Relaxed structures: Ga3Al2As5

One point defect at a time was put into Ga3Al2As5: Al vacancy (site 1 of 2); As vacancy (site 1 of 5); As vacancy (site 3 of 5). The perfect cell has 30 atoms. Its lattice was held, and the atoms relaxed.

Ga3Al2As5 (P1), relaxed in PBEsol (GPAW):
30
Lattice="6.0357 3.4847 0.0017 0.0004 6.9688 0.0008 0.0033 -2.3209 16.4077" pbc="T T T"
Ga 0 0.001 -0.001
Ga 2.012 3.486 -0.001
Ga 4.024 6.97 0
As 0 2.325 0.821
As 4.024 2.325 0.822
As 2.012 5.809 0.822
Ga 0.001 2.322 3.28
Ga 4.024 2.322 3.281
Ga 2.013 5.807 3.281
As 2.012 1.16 4.109
As 0.001 4.645 4.109
As 4.025 4.645 4.11
Al 2.013 1.163 6.569
Al 0.002 4.647 6.569
Al 4.025 4.647 6.57
As 0.002 0.002 7.375
As 2.014 3.486 7.376
As 4.026 6.971 7.377
Ga 0.002 0.002 9.841
Ga 2.014 3.487 9.842
Ga 4.026 6.971 9.843
As 0.002 2.325 10.672
As 4.026 2.325 10.673
As 2.014 5.81 10.673
Al 0.003 2.323 13.131
Al 4.027 2.323 13.132
Al 2.015 5.808 13.132
As 2.015 1.162 13.939
As 0.003 4.646 13.939
As 4.027 4.646 13.94

A neutral Al vacancy (site 1 of 2) in Ga3Al2As5 (P1), 30-atom cell, spin-polarized, relaxed in PBEsol (GPAW):
29
Lattice="6.0357 3.4847 0.0017 0.0004 6.9688 0.0008 0.0033 -2.3209 16.4077" pbc="T T T"
As 0.003 2.328 0.763
As 4.031 2.329 0.763
As 2.016 5.809 0.774
Ga 4.033 2.328 3.245
Ga 6.031 5.812 3.247
Ga 2.013 5.8 3.258
As 2.014 1.167 4.092
As 4.03 4.645 4.111
As 6.032 8.129 4.112
Al 2.012 1.169 6.594
Al 4.028 4.646 6.606
Al 6.031 8.13 6.607
As 0.014 -0.004 7.42
As 2.012 3.5 7.423
As 4.009 6.965 7.425
Ga 0.058 -0.035 9.937
Ga 2.01 3.551 9.938
Ga 3.961 6.935 9.943
As 4.022 2.324 10.689
As 6.034 5.807 10.69
As 2.007 5.805 10.973
Al 0.004 2.318 13.172
Al 4.027 2.321 13.173
As 2.018 0.954 13.828
As 0.182 4.745 13.826
As 3.851 4.747 13.832
Ga 2.019 1.154 16.291
Ga 0.024 4.659 16.293
Ga 4.017 4.658 16.297

A neutral As vacancy (site 1 of 5) in Ga3Al2As5 (P1), 30-atom cell, spin-polarized, relaxed in PBEsol (GPAW):
29
Lattice="6.0357 3.4847 0.0017 0.0004 6.9688 0.0008 0.0033 -2.3209 16.4077" pbc="T T T"
As 0.005 2.277 0.733
As 4.087 2.363 0.719
As 1.962 5.846 0.727
Ga 0.003 2.293 3.222
Ga 4.064 2.344 3.213
Ga 1.979 5.828 3.219
As 2.035 1.175 4.069
As 0.002 4.631 4.089
As 4.008 4.658 4.07
Al 2.02 1.166 6.56
Al 4.019 4.649 6.561
Al 6.036 8.124 6.588
As 0.002 0.01 7.393
As 2.023 3.48 7.417
As 4.014 6.963 7.418
Ga 2.015 3.48 9.915
Ga 6.037 3.481 9.894
Ga 4.018 6.962 9.916
As 4.055 2.304 10.776
As 1.978 5.787 10.784
As 6.035 5.83 10.769
Al 4.222 2.203 13.271
Al 1.806 5.69 13.283
Al 6.03 6.023 13.257
As 2.011 1.158 13.931
As 4.021 4.637 13.931
Ga 0.015 4.669 16.008
Ga 2.021 1.172 16.392
Ga 4.032 4.655 16.393

A neutral As vacancy (site 3 of 5) in Ga3Al2As5 (P1), 30-atom cell, spin-polarized, relaxed in PBEsol (GPAW) (doubtful: the cells may differ in a second way, such as a distortion that only some of them made, so their differences needn't come from the stated change):
29
Lattice="6.0357 3.4847 0.0017 0.0004 6.9688 0.0008 0.0033 -2.3209 16.4077" pbc="T T T"
Ga 4.005 6.957 0.02
As 4.024 2.326 0.834
As 1.98 5.787 0.874
As 6.031 5.806 0.857
Ga 3.998 2.283 3.328
Ga 5.977 5.806 3.346
Ga 1.922 5.752 3.374
As 1.981 1.122 4.155
As 3.97 4.636 4.175
As 5.927 8.073 4.319
Al 2.07 1.049 6.627
Al 3.948 4.791 6.651
Al 5.701 7.945 6.875
As 1.953 3.447 7.376
As 5.969 3.46 7.379
Ga 4.208 7.066 9.402
Ga 0.088 0.052 9.835
Ga 2.104 3.52 9.835
As 2.198 5.904 10.505
As 4.117 2.316 10.601
As 0.043 2.396 10.605
Al 2.1 5.85 13.018
Al 4.067 2.314 13.083
Al 0.01 2.359 13.089
As 2.034 1.182 13.903
As 4.053 4.647 13.923
As 0.073 4.685 13.895
Ga 2.005 1.159 16.399
Ga 0.013 4.653 16.393
